Relaxed structures: C2H2N6O4

Hydrostatic pressure was applied to C2H2N6O4. The atoms and the lattice relaxed at each pressure.

C2H2N6O4 (P21/c), relaxed in r2SCAN+D3(BJ) (our DFT code):
{"group": "P2_1/c", "cell": {"a": 8.921, "b": 7.703, "c": 9.952, "beta": 117.44}, "sites": [["C", "4e", 0.1992, 0.1231, 0.7163], ["C", "4e", 0.2793, 0.6915, 0.4827], ["H", "4e", 0.1848, 0.7141, 0.5206], ["H", "4e", 0.3999, 0.6499, 0.5735], ["N", "4e", 0.0417, 0.0625, 0.6678], ["N", "4e", 0.0542, 0.5598, 0.262], ["N", "4e", 0.2176, 0.5677, 0.3627], ["N", "4e", 0.24, 0.2393, 0.1402], ["N", "4e", 0.3075, 0.635, 0.9248], ["N", "4e", 0.3135, 0.0445, 0.838], ["O", "4e", 0.1215, 0.1767, 0.029], ["O", "4e", 0.2893, 0.6268, 0.7965], ["O", "4e", 0.346, 0.5165, 0.0149], ["O", "4e", 0.3876, 0.1972, 0.1913]]}

C2H2N6O4 (P21/c), relaxed in rVV10 (our DFT code):
{"group": "P2_1/c", "cell": {"a": 8.841, "b": 7.792, "c": 9.874, "beta": 116.99}, "sites": [["C", "4e", 0.1981, 0.1238, 0.7143], ["C", "4e", 0.2821, 0.6909, 0.4846], ["H", "4e", 0.1871, 0.7129, 0.5248], ["H", "4e", 0.4046, 0.6488, 0.5747], ["N", "4e", 0.0392, 0.0609, 0.6651], ["N", "4e", 0.0524, 0.5625, 0.26], ["N", "4e", 0.2188, 0.5685, 0.3624], ["N", "4e", 0.2379, 0.2375, 0.1373], ["N", "4e", 0.3105, 0.6348, 0.9263], ["N", "4e", 0.3147, 0.0463, 0.8372], ["O", "4e", 0.1163, 0.1749, 0.0247], ["O", "4e", 0.2928, 0.6253, 0.7955], ["O", "4e", 0.3488, 0.5164, 0.0185], ["O", "4e", 0.3881, 0.1933, 0.1883]]}

C2H2N6O4 (P21/c), relaxed in BEEF-vdW (VASP):
{"group": "P2_1/c", "cell": {"a": 9.33, "b": 7.963, "c": 10.286, "beta": 117.3}, "sites": [["C", "4e", 0.2031, 0.1224, 0.7177], ["C", "4e", 0.2782, 0.6862, 0.4748], ["H", "4e", 0.1883, 0.7081, 0.5121], ["H", "4e", 0.3936, 0.6469, 0.5623], ["N", "4e", 0.0507, 0.0659, 0.6712], ["N", "4e", 0.0615, 0.5539, 0.2618], ["N", "4e", 0.2193, 0.5644, 0.359], ["N", "4e", 0.2435, 0.2436, 0.144], ["N", "4e", 0.3052, 0.6434, 0.9182], ["N", "4e", 0.3127, 0.0438, 0.8348], ["O", "4e", 0.1293, 0.1802, 0.0361], ["O", "4e", 0.2895, 0.6349, 0.793], ["O", "4e", 0.3407, 0.5275, 0.0067], ["O", "4e", 0.387, 0.2043, 0.1933]]}

C2H2N6O4 (P21/c), relaxed in LDA (Quantum ESPRESSO):
{"group": "P2_1/c", "cell": {"a": 8.477, "b": 7.6, "c": 9.59, "beta": 116.61}, "sites": [["C", "4e", 0.1968, 0.1249, 0.712], ["C", "4e", 0.2836, 0.6929, 0.4872], ["H", "4e", 0.184, 0.7127, 0.5308], ["H", "4e", 0.4122, 0.6481, 0.5806], ["N", "4e", 0.0347, 0.0587, 0.663], ["N", "4e", 0.0495, 0.5662, 0.2598], ["N", "4e", 0.2191, 0.5705, 0.363], ["N", "4e", 0.237, 0.2347, 0.1339], ["N", "4e", 0.3116, 0.6325, 0.9301], ["N", "4e", 0.3162, 0.0469, 0.8372], ["O", "4e", 0.1124, 0.1732, 0.0197], ["O", "4e", 0.2921, 0.6219, 0.797], ["O", "4e", 0.3526, 0.5139, 0.0247], ["O", "4e", 0.3904, 0.1888, 0.1862]]}

C2H2N6O4 (P21/c), relaxed in r2SCAN+D4 (our DFT code):
{"group": "P2_1/c", "cell": {"a": 8.936, "b": 7.698, "c": 9.971, "beta": 117.49}, "sites": [["C", "4e", 0.1998, 0.1232, 0.717], ["C", "4e", 0.2787, 0.6919, 0.4824], ["H", "4e", 0.184, 0.7147, 0.5198], ["H", "4e", 0.399, 0.6505, 0.5734], ["N", "4e", 0.0424, 0.063, 0.6682], ["N", "4e", 0.0544, 0.5595, 0.262], ["N", "4e", 0.2175, 0.5677, 0.3628], ["N", "4e", 0.241, 0.2391, 0.1415], ["N", "4e", 0.3069, 0.6346, 0.9244], ["N", "4e", 0.3137, 0.0443, 0.8385], ["O", "4e", 0.123, 0.1759, 0.0306], ["O", "4e", 0.2888, 0.6268, 0.7963], ["O", "4e", 0.3452, 0.5159, 0.0142], ["O", "4e", 0.3886, 0.1975, 0.1929]]}

C2H2N6O4 (P21/c), relaxed in HSE06+D3(BJ) (our DFT code):
{"group": "P2_1/c", "cell": {"a": 9.081, "b": 7.811, "c": 10.085, "beta": 117.54}, "sites": [["C", "4e", 0.2015, 0.1224, 0.719], ["C", "4e", 0.2787, 0.6889, 0.4792], ["H", "4e", 0.1867, 0.71, 0.5178], ["H", "4e", 0.3976, 0.6486, 0.569], ["N", "4e", 0.0467, 0.0652, 0.6727], ["N", "4e", 0.0592, 0.5552, 0.2648], ["N", "4e", 0.2184, 0.5659, 0.3617], ["N", "4e", 0.2423, 0.2423, 0.1443], ["N", "4e", 0.305, 0.641, 0.9226], ["N", "4e", 0.3129, 0.043, 0.8373], ["O", "4e", 0.1274, 0.1807, 0.0355], ["O", "4e", 0.2873, 0.6325, 0.7971], ["O", "4e", 0.3419, 0.5254, 0.0112], ["O", "4e", 0.3864, 0.2022, 0.1951]]}

C2H2N6O4 (P21/c), at 1.5 GPa, relaxed in r2SCAN+D3(BJ) (our DFT code):
{"group": "P2_1/c", "cell": {"a": 8.64, "b": 7.577, "c": 9.647, "beta": 117.1}, "sites": [["C", "4e", 0.1995, 0.1258, 0.7137], ["C", "4e", 0.2828, 0.6976, 0.4846], ["H", "4e", 0.1862, 0.7195, 0.5253], ["H", "4e", 0.4076, 0.6561, 0.5768], ["N", "4e", 0.0385, 0.0608, 0.6623], ["N", "4e", 0.0519, 0.5658, 0.2575], ["N", "4e", 0.2194, 0.5717, 0.3616], ["N", "4e", 0.2399, 0.2324, 0.1367], ["N", "4e", 0.3084, 0.6271, 0.9229], ["N", "4e", 0.3172, 0.0458, 0.8383], ["O", "4e", 0.1169, 0.1675, 0.0245], ["O", "4e", 0.2875, 0.6198, 0.79], ["O", "4e", 0.347, 0.5051, 0.0141], ["O", "4e", 0.3917, 0.1894, 0.1874]]}

C2H2N6O4 (P21/c), at 1.5 GPa, relaxed in rVV10 (our DFT code):
{"group": "P2_1/c", "cell": {"a": 8.599, "b": 7.671, "c": 9.614, "beta": 116.7}, "sites": [["C", "4e", 0.1983, 0.1262, 0.7126], ["C", "4e", 0.2841, 0.6959, 0.4868], ["H", "4e", 0.1869, 0.7172, 0.5288], ["H", "4e", 0.41, 0.6537, 0.5783], ["N", "4e", 0.0364, 0.0593, 0.6603], ["N", "4e", 0.0501, 0.5678, 0.256], ["N", "4e", 0.2198, 0.572, 0.3618], ["N", "4e", 0.2381, 0.2316, 0.1348], ["N", "4e", 0.3109, 0.628, 0.9258], ["N", "4e", 0.3175, 0.0476, 0.8382], ["O", "4e", 0.1126, 0.1668, 0.0213], ["O", "4e", 0.2913, 0.619, 0.7912], ["O", "4e", 0.3497, 0.5067, 0.0192], ["O", "4e", 0.3919, 0.1867, 0.1854]]}

C2H2N6O4 (P21/c), at 1.5 GPa, relaxed in BEEF-vdW (VASP):
{"group": "P2_1/c", "cell": {"a": 9.006, "b": 7.782, "c": 9.992, "beta": 117.37}, "sites": [["C", "4e", 0.2012, 0.1259, 0.714], ["C", "4e", 0.2819, 0.6908, 0.4778], ["H", "4e", 0.1898, 0.7122, 0.5174], ["H", "4e", 0.4021, 0.6507, 0.5667], ["N", "4e", 0.0446, 0.0646, 0.6646], ["N", "4e", 0.0571, 0.5593, 0.2572], ["N", "4e", 0.2202, 0.567, 0.3582], ["N", "4e", 0.2408, 0.2359, 0.1386], ["N", "4e", 0.3073, 0.6357, 0.9186], ["N", "4e", 0.3154, 0.0466, 0.8349], ["O", "4e", 0.1209, 0.1705, 0.0291], ["O", "4e", 0.2895, 0.6276, 0.7893], ["O", "4e", 0.3432, 0.5161, 0.0086], ["O", "4e", 0.3891, 0.1952, 0.1875]]}

C2H2N6O4 (P21/c), at 1.5 GPa, relaxed in r2SCAN+D4 (our DFT code):
{"group": "P2_1/c", "cell": {"a": 8.644, "b": 7.578, "c": 9.657, "beta": 117.09}, "sites": [["C", "4e", 0.1995, 0.1255, 0.7141], ["C", "4e", 0.2824, 0.6976, 0.4847], ["H", "4e", 0.1858, 0.7197, 0.5252], ["H", "4e", 0.407, 0.656, 0.5769], ["N", "4e", 0.0386, 0.0606, 0.6628], ["N", "4e", 0.0519, 0.5658, 0.2579], ["N", "4e", 0.2192, 0.5717, 0.3619], ["N", "4e", 0.2401, 0.2329, 0.1372], ["N", "4e", 0.3084, 0.6272, 0.9232], ["N", "4e", 0.317, 0.0456, 0.8386], ["O", "4e", 0.1173, 0.168, 0.025], ["O", "4e", 0.288, 0.62, 0.7907], ["O", "4e", 0.3469, 0.5052, 0.0143], ["O", "4e", 0.3917, 0.1899, 0.188]]}

C2H2N6O4 (P21/c), at 1.5 GPa, relaxed in HSE06+D3(BJ) (our DFT code):
{"group": "P2_1/c", "cell": {"a": 8.729, "b": 7.647, "c": 9.717, "beta": 117.14}, "sites": [["C", "4e", 0.2002, 0.125, 0.7145], ["C", "4e", 0.283, 0.6952, 0.4819], ["H", "4e", 0.1886, 0.7158, 0.5238], ["H", "4e", 0.4069, 0.6541, 0.573], ["N", "4e", 0.0412, 0.0622, 0.6654], ["N", "4e", 0.0555, 0.5626, 0.2595], ["N", "4e", 0.22, 0.5703, 0.3602], ["N", "4e", 0.2402, 0.2348, 0.1378], ["N", "4e", 0.3075, 0.6318, 0.9218], ["N", "4e", 0.3162, 0.0448, 0.8365], ["O", "4e", 0.1197, 0.1714, 0.0273], ["O", "4e", 0.2873, 0.6236, 0.7912], ["O", "4e", 0.3452, 0.5127, 0.0123], ["O", "4e", 0.3891, 0.1928, 0.1881]]}

C2H2N6O4 (P21/c), at 1.5 GPa, relaxed in LDA (CP2K):
{"group": "P2_1/c", "cell": {"a": 8.343, "b": 7.515, "c": 9.427, "beta": 116.43}, "sites": [["C", "4e", 0.1972, 0.1285, 0.7099], ["C", "4e", 0.2847, 0.695, 0.4875], ["H", "4e", 0.184, 0.7136, 0.5319], ["H", "4e", 0.4146, 0.6496, 0.5812], ["N", "4e", 0.0336, 0.059, 0.6574], ["N", "4e", 0.0483, 0.5695, 0.2545], ["N", "4e", 0.2199, 0.5718, 0.3609], ["N", "4e", 0.2371, 0.2283, 0.1321], ["N", "4e", 0.3115, 0.629, 0.9292], ["N", "4e", 0.3182, 0.0501, 0.8372], ["O", "4e", 0.1091, 0.163, 0.0182], ["O", "4e", 0.2899, 0.6175, 0.7928], ["O", "4e", 0.3532, 0.5081, 0.0254], ["O", "4e", 0.3938, 0.1828, 0.1833]]}

C2H2N6O4 (P21/c), at 3 GPa, relaxed in r2SCAN+D3(BJ) (our DFT code):
{"group": "P2_1/c", "cell": {"a": 8.459, "b": 7.503, "c": 9.452, "beta": 116.85}, "sites": [["C", "4e", 0.1993, 0.1269, 0.7129], ["C", "4e", 0.2846, 0.7013, 0.487], ["H", "4e", 0.1865, 0.723, 0.5292], ["H", "4e", 0.412, 0.6598, 0.5801], ["N", "4e", 0.0362, 0.0591, 0.6596], ["N", "4e", 0.0502, 0.5699, 0.2555], ["N", "4e", 0.2203, 0.5744, 0.362], ["N", "4e", 0.2396, 0.2291, 0.1348], ["N", "4e", 0.309, 0.6225, 0.923], ["N", "4e", 0.3192, 0.0464, 0.8395], ["O", "4e", 0.1135, 0.1634, 0.0216], ["O", "4e", 0.2867, 0.616, 0.7872], ["O", "4e", 0.3478, 0.0017, 0.5147], ["O", "4e", 0.3939, 0.1851, 0.1852]]}

C2H2N6O4 (P21/c), at 3 GPa, relaxed in rVV10 (our DFT code):
{"group": "P2_1/c", "cell": {"a": 8.44, "b": 7.592, "c": 9.438, "beta": 116.55}, "sites": [["C", "4e", 0.1986, 0.1279, 0.712], ["C", "4e", 0.2855, 0.6998, 0.4883], ["H", "4e", 0.1866, 0.7206, 0.5315], ["H", "4e", 0.4138, 0.6577, 0.581], ["N", "4e", 0.0347, 0.0586, 0.6574], ["N", "4e", 0.0488, 0.5713, 0.2533], ["N", "4e", 0.2208, 0.5745, 0.3616], ["N", "4e", 0.2385, 0.2278, 0.1336], ["N", "4e", 0.3108, 0.6234, 0.9251], ["N", "4e", 0.3196, 0.0482, 0.8395], ["O", "4e", 0.1102, 0.1616, 0.0193], ["O", "4e", 0.2894, 0.6151, 0.7876], ["O", "4e", 0.3497, 0.0003, 0.519], ["O", "4e", 0.395, 0.1826, 0.1838]]}

C2H2N6O4 (P21/c), at 3 GPa, relaxed in BEEF-vdW (VASP):
{"group": "P2_1/c", "cell": {"a": 8.775, "b": 7.679, "c": 9.781, "beta": 117.22}, "sites": [["C", "4e", 0.2004, 0.1272, 0.7129], ["C", "4e", 0.2839, 0.6947, 0.4809], ["H", "4e", 0.1899, 0.7159, 0.5219], ["H", "4e", 0.4074, 0.6542, 0.5708], ["N", "4e", 0.0409, 0.0626, 0.6614], ["N", "4e", 0.0543, 0.5638, 0.2552], ["N", "4e", 0.2208, 0.5696, 0.359], ["N", "4e", 0.2399, 0.2322, 0.1363], ["N", "4e", 0.3082, 0.6305, 0.9194], ["N", "4e", 0.3175, 0.0475, 0.8363], ["O", "4e", 0.1165, 0.1662, 0.0252], ["O", "4e", 0.2888, 0.6231, 0.787], ["O", "4e", 0.3446, 0.5084, 0.0102], ["O", "4e", 0.3916, 0.19, 0.1856]]}

C2H2N6O4 (P21/c), at 3 GPa, relaxed in r2SCAN+D4 (our DFT code):
{"group": "P2_1/c", "cell": {"a": 8.465, "b": 7.501, "c": 9.461, "beta": 116.87}, "sites": [["C", "4e", 0.1993, 0.1268, 0.7132], ["C", "4e", 0.2843, 0.7013, 0.487], ["H", "4e", 0.1862, 0.7232, 0.529], ["H", "4e", 0.4116, 0.6598, 0.5802], ["N", "4e", 0.0363, 0.0591, 0.6598], ["N", "4e", 0.0502, 0.5698, 0.2557], ["N", "4e", 0.2202, 0.5743, 0.3622], ["N", "4e", 0.2396, 0.2293, 0.1352], ["N", "4e", 0.3089, 0.6225, 0.923], ["N", "4e", 0.319, 0.0464, 0.8397], ["O", "4e", 0.1138, 0.1637, 0.0219], ["O", "4e", 0.287, 0.6162, 0.7875], ["O", "4e", 0.3476, 0.0017, 0.5146], ["O", "4e", 0.3939, 0.1853, 0.1857]]}

C2H2N6O4 (P21/c), at 3 GPa, relaxed in HSE06+D3(BJ) (our DFT code):
{"group": "P2_1/c", "cell": {"a": 8.521, "b": 7.556, "c": 9.498, "beta": 116.85}, "sites": [["C", "4e", 0.1998, 0.1262, 0.7133], ["C", "4e", 0.2847, 0.6993, 0.4845], ["H", "4e", 0.1884, 0.7198, 0.5279], ["H", "4e", 0.4114, 0.658, 0.5767], ["N", "4e", 0.0383, 0.0603, 0.6621], ["N", "4e", 0.0532, 0.5671, 0.2572], ["N", "4e", 0.2206, 0.5732, 0.3605], ["N", "4e", 0.2397, 0.2311, 0.1355], ["N", "4e", 0.3084, 0.6264, 0.9221], ["N", "4e", 0.3183, 0.0454, 0.8376], ["O", "4e", 0.1159, 0.1669, 0.0237], ["O", "4e", 0.287, 0.619, 0.7884], ["O", "4e", 0.3464, 0.505, 0.0134], ["O", "4e", 0.3915, 0.188, 0.1856]]}

C2H2N6O4 (P21/c), at 3 GPa, relaxed in LDA (CP2K):
{"group": "P2_1/c", "cell": {"a": 8.216, "b": 7.44, "c": 9.265, "beta": 116.45}, "sites": [["C", "4e", 0.1974, 0.1293, 0.7098], ["C", "4e", 0.286, 0.6999, 0.4896], ["H", "4e", 0.1841, 0.7182, 0.535], ["H", "4e", 0.4184, 0.6551, 0.5847], ["N", "4e", 0.032, 0.0576, 0.6549], ["N", "4e", 0.047, 0.5733, 0.2525], ["N", "4e", 0.2207, 0.5748, 0.3616], ["N", "4e", 0.2374, 0.2256, 0.1314], ["N", "4e", 0.3109, 0.6235, 0.9283], ["N", "4e", 0.32, 0.0499, 0.8392], ["O", "4e", 0.107, 0.1594, 0.0161], ["O", "4e", 0.2873, 0.6136, 0.789], ["O", "4e", 0.353, 0.0002, 0.5245], ["O", "4e", 0.3964, 0.1795, 0.1829]]}

C2H2N6O4 (P21/c), at 4.5 GPa, relaxed in r2SCAN+D3(BJ) (our DFT code):
{"group": "P2_1/c", "cell": {"a": 8.328, "b": 7.442, "c": 9.307, "beta": 116.71}, "sites": [["C", "4e", 0.1994, 0.1276, 0.7128], ["C", "4e", 0.286, 0.705, 0.4887], ["H", "4e", 0.1866, 0.7267, 0.532], ["H", "4e", 0.4153, 0.6638, 0.5828], ["N", "4e", 0.0346, 0.0579, 0.6579], ["N", "4e", 0.049, 0.573, 0.2543], ["N", "4e", 0.2212, 0.5766, 0.3626], ["N", "4e", 0.2395, 0.2269, 0.1338], ["N", "4e", 0.3091, 0.6186, 0.9223], ["N", "4e", 0.321, 0.0465, 0.8408], ["O", "4e", 0.1112, 0.1609, 0.0194], ["O", "4e", 0.2855, 0.6135, 0.7843], ["O", "4e", 0.3478, 0.0079, 0.5139], ["O", "4e", 0.3959, 0.182, 0.1841]]}

C2H2N6O4 (P21/c), at 4.5 GPa, relaxed in rVV10 (our DFT code):
{"group": "P2_1/c", "cell": {"a": 8.318, "b": 7.532, "c": 9.302, "beta": 116.44}, "sites": [["C", "4e", 0.199, 0.1289, 0.7118], ["C", "4e", 0.2868, 0.7033, 0.4896], ["H", "4e", 0.1867, 0.7238, 0.5337], ["H", "4e", 0.417, 0.6617, 0.5832], ["N", "4e", 0.0335, 0.0578, 0.6555], ["N", "4e", 0.0478, 0.5741, 0.2517], ["N", "4e", 0.2217, 0.5767, 0.3618], ["N", "4e", 0.2388, 0.2253, 0.1327], ["N", "4e", 0.3105, 0.6195, 0.9241], ["N", "4e", 0.3215, 0.0484, 0.8406], ["O", "4e", 0.1084, 0.1585, 0.0177], ["O", "4e", 0.2874, 0.6123, 0.7844], ["O", "4e", 0.3494, 0.0063, 0.518], ["O", "4e", 0.3973, 0.1798, 0.1828]]}

C2H2N6O4 (P21/c), at 4.5 GPa, relaxed in BEEF-vdW (VASP):
{"group": "P2_1/c", "cell": {"a": 8.605, "b": 7.609, "c": 9.599, "beta": 117.06}, "sites": [["C", "4e", 0.2002, 0.1283, 0.7121], ["C", "4e", 0.2854, 0.6983, 0.4827], ["H", "4e", 0.1899, 0.7192, 0.5251], ["H", "4e", 0.4114, 0.658, 0.5736], ["N", "4e", 0.0384, 0.0617, 0.6589], ["N", "4e", 0.0523, 0.567, 0.2534], ["N", "4e", 0.2214, 0.572, 0.3591], ["N", "4e", 0.2397, 0.2292, 0.1347], ["N", "4e", 0.3082, 0.6262, 0.9191], ["N", "4e", 0.3193, 0.0478, 0.8372], ["O", "4e", 0.1136, 0.1626, 0.0223], ["O", "4e", 0.287, 0.6196, 0.7839], ["O", "4e", 0.3451, 0.5022, 0.0105], ["O", "4e", 0.394, 0.1863, 0.1841]]}

C2H2N6O4 (P21/c), at 4.5 GPa, relaxed in r2SCAN+D4 (our DFT code):
{"group": "P2_1/c", "cell": {"a": 8.332, "b": 7.442, "c": 9.314, "beta": 116.72}, "sites": [["C", "4e", 0.1994, 0.1276, 0.7128], ["C", "4e", 0.2858, 0.7049, 0.4886], ["H", "4e", 0.1865, 0.7266, 0.5318], ["H", "4e", 0.4152, 0.6637, 0.5826], ["N", "4e", 0.0347, 0.0579, 0.6579], ["N", "4e", 0.0491, 0.5729, 0.2543], ["N", "4e", 0.2211, 0.5765, 0.3626], ["N", "4e", 0.2396, 0.2269, 0.134], ["N", "4e", 0.309, 0.6187, 0.9222], ["N", "4e", 0.3208, 0.0465, 0.8408], ["O", "4e", 0.1114, 0.161, 0.0197], ["O", "4e", 0.2856, 0.6135, 0.7844], ["O", "4e", 0.3476, 0.0078, 0.5138], ["O", "4e", 0.3959, 0.1822, 0.1844]]}

C2H2N6O4 (P21/c), at 4.5 GPa, relaxed in HSE06+D3(BJ) (our DFT code):
{"group": "P2_1/c", "cell": {"a": 8.375, "b": 7.487, "c": 9.339, "beta": 116.69}, "sites": [["C", "4e", 0.1998, 0.1271, 0.7129], ["C", "4e", 0.286, 0.703, 0.4863], ["H", "4e", 0.1883, 0.7234, 0.5308], ["H", "4e", 0.4149, 0.6618, 0.5796], ["N", "4e", 0.0364, 0.0591, 0.6599], ["N", "4e", 0.0517, 0.5704, 0.2556], ["N", "4e", 0.2213, 0.5755, 0.3609], ["N", "4e", 0.2396, 0.2284, 0.1341], ["N", "4e", 0.3086, 0.6221, 0.9217], ["N", "4e", 0.32, 0.0457, 0.8388], ["O", "4e", 0.1134, 0.1637, 0.0212], ["O", "4e", 0.286, 0.6158, 0.7855], ["O", "4e", 0.3466, 0.0016, 0.5131], ["O", "4e", 0.3937, 0.1845, 0.1842]]}

C2H2N6O4 (P21/c), at 4.5 GPa, relaxed in LDA (CP2K):
{"group": "P2_1/c", "cell": {"a": 8.097, "b": 7.391, "c": 9.134, "beta": 116.22}, "sites": [["C", "4e", 0.1978, 0.1305, 0.7096], ["C", "4e", 0.2871, 0.7027, 0.4906], ["H", "4e", 0.1842, 0.7204, 0.5373], ["H", "4e", 0.4214, 0.658, 0.5861], ["N", "4e", 0.031, 0.057, 0.6529], ["N", "4e", 0.0462, 0.576, 0.2505], ["N", "4e", 0.2215, 0.5768, 0.3613], ["N", "4e", 0.2381, 0.223, 0.1307], ["N", "4e", 0.3107, 0.6202, 0.9276], ["N", "4e", 0.3216, 0.0504, 0.8401], ["O", "4e", 0.1058, 0.1561, 0.0148], ["O", "4e", 0.2855, 0.6107, 0.7861], ["O", "4e", 0.3528, 0.0051, 0.5242], ["O", "4e", 0.399, 0.1767, 0.1821]]}

C2H2N6O4 (P21/c), at 6 GPa, relaxed in r2SCAN+D3(BJ) (our DFT code):
{"group": "P2_1/c", "cell": {"a": 8.219, "b": 7.394, "c": 9.189, "beta": 116.56}, "sites": [["C", "4e", 0.1997, 0.1281, 0.7128], ["C", "4e", 0.2871, 0.7082, 0.49], ["H", "4e", 0.1867, 0.7299, 0.5341], ["H", "4e", 0.4182, 0.6675, 0.5848], ["N", "4e", 0.0336, 0.0568, 0.6565], ["N", "4e", 0.0482, 0.5757, 0.2533], ["N", "4e", 0.222, 0.5786, 0.3631], ["N", "4e", 0.2397, 0.2251, 0.1331], ["N", "4e", 0.3089, 0.6152, 0.9214], ["N", "4e", 0.3225, 0.0465, 0.842], ["O", "4e", 0.1095, 0.1589, 0.0179], ["O", "4e", 0.2842, 0.6114, 0.7815], ["O", "4e", 0.3473, 0.0133, 0.5127], ["O", "4e", 0.3977, 0.1795, 0.1834]]}

C2H2N6O4 (P21/c), at 6 GPa, relaxed in rVV10 (our DFT code):
{"group": "P2_1/c", "cell": {"a": 8.22, "b": 7.482, "c": 9.19, "beta": 116.36}, "sites": [["C", "4e", 0.1993, 0.1294, 0.712], ["C", "4e", 0.288, 0.7069, 0.4907], ["H", "4e", 0.187, 0.7274, 0.5356], ["H", "4e", 0.4199, 0.6659, 0.5852], ["N", "4e", 0.0326, 0.057, 0.6543], ["N", "4e", 0.0471, 0.5766, 0.2508], ["N", "4e", 0.2226, 0.5788, 0.3623], ["N", "4e", 0.2391, 0.2237, 0.1321], ["N", "4e", 0.3101, 0.616, 0.9229], ["N", "4e", 0.3231, 0.0481, 0.8418], ["O", "4e", 0.1068, 0.1567, 0.0161], ["O", "4e", 0.2857, 0.6103, 0.7812], ["O", "4e", 0.3488, 0.012, 0.5162], ["O", "4e", 0.3991, 0.1776, 0.1821]]}

C2H2N6O4 (P21/c), at 6 GPa, relaxed in BEEF-vdW (VASP):
{"group": "P2_1/c", "cell": {"a": 8.467, "b": 7.546, "c": 9.454, "beta": 116.89}, "sites": [["C", "4e", 0.2001, 0.1287, 0.7118], ["C", "4e", 0.2864, 0.7019, 0.4846], ["H", "4e", 0.1896, 0.7227, 0.5279], ["H", "4e", 0.4144, 0.6618, 0.5764], ["N", "4e", 0.0366, 0.0601, 0.6571], ["N", "4e", 0.0507, 0.5703, 0.2522], ["N", "4e", 0.2218, 0.5744, 0.3597], ["N", "4e", 0.2397, 0.2273, 0.1337], ["N", "4e", 0.3081, 0.6223, 0.9188], ["N", "4e", 0.3208, 0.0477, 0.8385], ["O", "4e", 0.1115, 0.1605, 0.02], ["O", "4e", 0.2854, 0.6167, 0.7814], ["O", "4e", 0.3453, 0.0038, 0.5103], ["O", "4e", 0.396, 0.1834, 0.1833]]}

C2H2N6O4 (P21/c), at 6 GPa, relaxed in LDA (Quantum ESPRESSO):
{"group": "P2_1/c", "cell": {"a": 7.973, "b": 7.339, "c": 8.981, "beta": 116.06}, "sites": [["C", "4e", 0.1975, 0.1311, 0.7094], ["C", "4e", 0.2889, 0.7063, 0.4924], ["H", "4e", 0.1849, 0.7235, 0.5414], ["H", "4e", 0.4264, 0.6618, 0.5891], ["N", "4e", 0.0293, 0.0554, 0.6518], ["N", "4e", 0.0455, 0.579, 0.2498], ["N", "4e", 0.2226, 0.5794, 0.3618], ["N", "4e", 0.2376, 0.2211, 0.129], ["N", "4e", 0.3104, 0.6159, 0.9274], ["N", "4e", 0.3229, 0.0497, 0.8412], ["O", "4e", 0.1035, 0.1549, 0.012], ["O", "4e", 0.2831, 0.6071, 0.7837], ["O", "4e", 0.3529, 0.0106, 0.5241], ["O", "4e", 0.3997, 0.1743, 0.18]]}

C2H2N6O4 (P21/c), at 6 GPa, relaxed in r2SCAN+D4 (our DFT code):
{"group": "P2_1/c", "cell": {"a": 8.222, "b": 7.395, "c": 9.194, "beta": 116.56}, "sites": [["C", "4e", 0.1997, 0.1281, 0.7127], ["C", "4e", 0.2871, 0.7082, 0.4898], ["H", "4e", 0.1869, 0.73, 0.534], ["H", "4e", 0.4183, 0.6675, 0.5845], ["N", "4e", 0.0336, 0.0568, 0.6566], ["N", "4e", 0.0483, 0.5756, 0.2533], ["N", "4e", 0.2219, 0.5786, 0.363], ["N", "4e", 0.2396, 0.2252, 0.1331], ["N", "4e", 0.3088, 0.6152, 0.9212], ["N", "4e", 0.3224, 0.0465, 0.8419], ["O", "4e", 0.1096, 0.159, 0.018], ["O", "4e", 0.2842, 0.6114, 0.7814], ["O", "4e", 0.3472, 0.0132, 0.5124], ["O", "4e", 0.3976, 0.1798, 0.1834]]}

C2H2N6O4 (P21/c), at 6 GPa, relaxed in HSE06+D3(BJ) (our DFT code):
{"group": "P2_1/c", "cell": {"a": 8.257, "b": 7.432, "c": 9.212, "beta": 116.54}, "sites": [["C", "4e", 0.2, 0.1277, 0.7128], ["C", "4e", 0.2871, 0.7063, 0.4878], ["H", "4e", 0.1881, 0.7268, 0.533], ["H", "4e", 0.4177, 0.6655, 0.5819], ["N", "4e", 0.035, 0.058, 0.6583], ["N", "4e", 0.0506, 0.5732, 0.2544], ["N", "4e", 0.222, 0.5776, 0.3614], ["N", "4e", 0.2398, 0.2264, 0.1333], ["N", "4e", 0.3085, 0.6185, 0.921], ["N", "4e", 0.3216, 0.0458, 0.84], ["O", "4e", 0.1116, 0.1613, 0.0195], ["O", "4e", 0.2848, 0.6133, 0.7829], ["O", "4e", 0.3465, 0.0072, 0.5124], ["O", "4e", 0.3956, 0.1819, 0.1832]]}
